Crystal record: Sn2PbO6 (Cm)

Sn2PbO6 was derived from PbO2 (C2/m) by replacing 66.7% of the Pb by Sn in an ordered pattern.

We optimised the atoms and lattice with plane-wave r2SCAN, keeping the symmetry. For comparison we relaxed it with the hybrid HSE06 and PBEsol.

Computing times, on virtual CPUs of a shared AMD EPYC server
Method | k-points | One run
r2SCAN | 9×6×9 | 3.7 min on 1 CPU
PBEsol | 9×6×9 | 2.3 min on 1 CPU
HSE06 | 9×6×9 | 2.1 min on 8 CPUs
One run is the wall time to compute the 9-atom cell from scratch, at fixed geometry with those k-points, plus any analysis of its bands, orbitals and charges, which differs between methods.

Spin-orbit coupling is left out of the properties listed below, though the crystal holds Pb.

{"space_group": "Cm (No. 8)", "abc_angstrom": [15.207, 3.252, 4.88], "angles": [90, 93.29, 90], "sites": [["O", "2a", 0.0955, 0, 0.3239], ["O", "2a", 0.9088, 0, 0.6845], ["O", "2a", 0.2219, 0, 0.7134], ["O", "2a", 0.7664, 0, 0.2851], ["O", "2a", 0.4406, 0, 0.168], ["O", "2a", 0.5646, 0, 0.8224], ["Sn", "2a", 0.0038, 0, 0.0008], ["Pb", "2a", 0.3423, 0, 0.4716], ["Sn", "2a", 0.6561, 0, 0.5304]]}

Property | Method and value
Band gap (eV) | r2SCAN gives 1.12, HSE06 gives 2.23, PBEsol gives 0.57
Formation energy (eV/atom) | r2SCAN gives −1.501, HSE06 gives −1.310, PBEsol gives −1.399
Volume per atom (Å³) | r2SCAN gives 13.38, HSE06 gives 13.32, PBEsol gives 13.49
Bulk modulus (GPa) | HSE06 gives 129, PBEsol gives 110

In r2SCAN the gap is indirect; the valence edge is mainly O p; the conduction edge is mainly Sn s, Pb s and O p.

At 0 K, r2SCAN finds no imaginary vibration at the zone centre. Its r2SCAN energy of mixing from PbO2 and SnO2 in the C2/m structure is +9 meV/atom.